Relaxed structures: V2O5

In V2O5, every V atom was replaced by Nb or Ta. Each began in the structure of V2O5, and the atoms and the lattice relaxed within its symmetry.

V2O5 (Pmmn), relaxed in optB88-vdW (VASP):
{"group": "Pmmn", "origin": 2, "cell": {"a": 3.557, "b": 11.712, "c": 4.258}, "sites": [["O", "2a", 0.25, 0.25, 0.0059], ["O", "4e", 0.25, 0.1039, 0.4859], ["O", "4e", 0.25, 0.5685, 0.9975], ["V", "4e", 0.25, 0.1023, 0.1094]]}

Nb2O5 (Pmmn), relaxed in rVV10 (our DFT code):
{"group": "Pmmn", "origin": 2, "cell": {"a": 3.854, "b": 13.082, "c": 4.003}, "sites": [["Nb", "4e", 0.25, 0.1042, 0.0671], ["O", "2a", 0.25, 0.25, 0.0128], ["O", "4e", 0.25, 0.1016, 0.5167], ["O", "4e", 0.25, 0.5656, 0.995]]}

Nb2O5 (Pmmn), relaxed in optB88-vdW (VASP):
{"group": "Pmmn", "origin": 2, "cell": {"a": 3.836, "b": 13.004, "c": 3.973}, "sites": [["Nb", "4e", 0.25, 0.1039, 0.064], ["O", "2a", 0.25, 0.25, 0.0127], ["O", "4e", 0.25, 0.101, 0.5167], ["O", "4e", 0.25, 0.5654, 0.995]]}

Ta2O5 (Pmmn), relaxed in rVV10 (our DFT code) (doubtful):
{"group": "Pmmn", "origin": 2, "cell": {"a": 3.875, "b": 13.201, "c": 3.9}, "sites": [["O", "2a", 0.25, 0.25, 0.0003], ["O", "4e", 0.25, 0.1011, 0.5006], ["O", "4e", 0.25, 0.5651, 0.9999], ["Ta", "4e", 0.25, 0.1047, 0.0018]]}

Ta2O5 (Pmmn), relaxed in optPBE-vdW (VASP):
{"group": "Pmmn", "origin": 2, "cell": {"a": 3.875, "b": 13.176, "c": 3.898}, "sites": [["O", "2a", 0.25, 0.25, 0.0004], ["O", "4e", 0.25, 0.1009, 0.5006], ["O", "4e", 0.25, 0.565, 0.9999], ["Ta", "4e", 0.25, 0.1044, 0.0018]]}

Ta2O5 (Pmmn), relaxed in optB88-vdW (VASP):
{"group": "Pmmn", "origin": 2, "cell": {"a": 3.864, "b": 13.123, "c": 3.889}, "sites": [["O", "2a", 0.25, 0.25, 0.0017], ["O", "4e", 0.25, 0.1005, 0.5027], ["O", "4e", 0.25, 0.5649, 0.9993], ["Ta", "4e", 0.25, 0.1042, 0.0075]]}

Ta2O5 (Pmmn), relaxed in HSE06+D3(BJ) (our DFT code):
{"group": "Pmmn", "origin": 2, "cell": {"a": 3.818, "b": 12.965, "c": 3.842}, "sites": [["O", "2a", 0.25, 0.25, 0.9971], ["O", "4e", 0.25, 0.1013, 0.4946], ["O", "4e", 0.25, 0.5646, 0.0015], ["Ta", "4e", 0.25, 0.1042, 0.9835]]}

Ta2O5 (Pmmn), held on the lattice of V2O5, relaxed in rVV10 (our DFT code):
{"group": "Pmmn", "origin": 2, "cell": {"a": 3.563, "b": 11.75, "c": 4.312}, "sites": [["O", "2a", 0.25, 0.25, 0.0862], ["O", "4e", 0.25, 0.0977, 0.5915], ["O", "4e", 0.25, 0.5734, 0.9846], ["Ta", "4e", 0.25, 0.0952, 0.1778]]}

Ta2O5 (Pmmn), held on the lattice of V2O5, relaxed in optB88-vdW (VASP):
{"group": "Pmmn", "origin": 2, "cell": {"a": 3.557, "b": 11.711, "c": 4.258}, "sites": [["O", "2a", 0.25, 0.25, 0.0874], ["O", "4e", 0.25, 0.0973, 0.5952], ["O", "4e", 0.25, 0.5734, 0.9854], ["Ta", "4e", 0.25, 0.0949, 0.1761]]}

Ta2O5 (Pmmn), held on the lattice of V2O5, relaxed in r2SCAN+D3(BJ) (our DFT code):
{"group": "Pmmn", "origin": 2, "cell": {"a": 3.534, "b": 11.539, "c": 4.27}, "sites": [["O", "2a", 0.25, 0.25, 0.0958], ["O", "4e", 0.25, 0.0958, 0.5945], ["O", "4e", 0.25, 0.5747, 0.983], ["Ta", "4e", 0.25, 0.0934, 0.1817]]}

Ta2O5 (Pmmn), held on the lattice of V2O5, relaxed in HSE06+D3(BJ) (our DFT code):
{"group": "Pmmn", "origin": 2, "cell": {"a": 3.524, "b": 11.383, "c": 4.352}, "sites": [["O", "2a", 0.25, 0.25, 0.1201], ["O", "4e", 0.25, 0.092, 0.5978], ["O", "4e", 0.25, 0.5771, 0.9797], ["Ta", "4e", 0.25, 0.0901, 0.1935]]}
